Relaxed structures: Ru2Co3Ni2

The amount of Cu in Ru2Co3Ni2 was varied, by putting it in place of one Ru atom (next to 6 Co and 6 Ru) in cells of 28 and 14 atoms. In each cell the atoms and the lattice relaxed.

Cu substituting for Ru (next to 6 Co and 6 Ru) in Ru2Co3Ni2 (R3m), 12.5% Cu, spin-polarized, relaxed in r2SCAN:
{"group": "R3m", "cell": {"a": 5.102, "c": 43.507}, "sites": [["Co", "3a", 0, 0, 0.1413], ["Co", "3a", 0, 0, 0.285], ["Co", "3a", 0, 0, 0.7157], ["Co", "9b", 0.0022, 0.5011, 0.2848], ["Co", "9b", 0.167, 0.3339, 0.4745], ["Co", "9b", 0.1675, 0.3351, 0.0496], ["Cu", "3a", 0, 0, 0.0005], ["Ni", "3a", 0, 0, 0.4287], ["Ni", "3a", 0, 0, 0.5722], ["Ni", "9b", 0.0004, 0.5002, 0.4284], ["Ni", "9b", 0.1667, 0.3335, 0.9059], ["Ru", "3a", 0, 0, 0.8562], ["Ru", "9b", 0.0002, 0.5001, 0.0006], ["Ru", "9b", 0.0007, 0.5003, 0.8565]]}

Cu substituting for Ru (next to 6 Co and 6 Ru) in Ru2Co3Ni2 (R3m), 12.5% Cu, spin-polarized, relaxed in PBEsol:
{"group": "R3m", "cell": {"a": 5.067, "c": 42.812}, "sites": [["Co", "3a", 0, 0, 0.2843], ["Co", "3a", 0, 0, 0.7145], ["Co", "3a", 0, 0, 0.8586], ["Co", "9b", 0.0005, 0.5002, 0.8585], ["Co", "9b", 0.0012, 0.5006, 0.284], ["Co", "9b", 0.1671, 0.3342, 0.0484], ["Cu", "3a", 0, 0, 0.9995], ["Ni", "3a", 0, 0, 0.4275], ["Ni", "3a", 0, 0, 0.5716], ["Ni", "9b", 0, 0.5, 0.4278], ["Ni", "9b", 0.0003, 0.5001, 0.5714], ["Ru", "3a", 0, 0, 0.1439], ["Ru", "9b", 0.0002, 0.5001, 0.9996], ["Ru", "9b", 0.1667, 0.3335, 0.4771]]}

Cu substituting for Ru (next to 6 Co and 6 Ru) in Ru2Co3Ni2 (R3m), 25% Cu, spin-polarized, relaxed in r2SCAN:
14
Lattice="2.5444 0 0 -1.2722 -2.2035 0 1.2722 0.7345 -28.9956" pbc="T T T"
Co 1.272 -0.734 -26.929
Ni 2.544 0 -24.935
Ru 0 -1.469 -22.789
Co 1.272 -0.734 -20.674
Ni 2.544 0 -18.669
Co 0 -1.469 -16.67
Ru 1.272 -0.734 -14.52
Co 2.544 0 -12.362
Ni 0 -1.469 -10.365
Ru 1.272 -0.734 -8.219
Co 2.544 0 -6.105
Ni 0 -1.469 -4.104
Co 1.272 -0.734 -2.108
Cu 2.544 0 -0.022

Cu substituting for Ru (next to 6 Co and 6 Ru) in Ru2Co3Ni2 (R3m), 25% Cu, spin-polarized, relaxed in PBEsol:
14
Lattice="2.5283 0 0 -1.2642 -2.1896 0 1.2642 0.7299 -28.4451" pbc="T T T"
Co 1.264 -0.73 -26.42
Ni 2.528 0 -24.463
Ru 0 -1.46 -22.336
Co 1.264 -0.73 -20.279
Ni 2.528 0 -18.3
Co 0 -1.46 -16.326
Ru 1.264 -0.73 -14.239
Co 2.528 0 -12.165
Ni 0 -1.46 -10.182
Ru 1.264 -0.73 -8.066
Co 2.528 0 -6.008
Ni 0 -1.46 -4.02
Co 1.264 -0.73 -2.068
Cu 2.528 0 -0.022
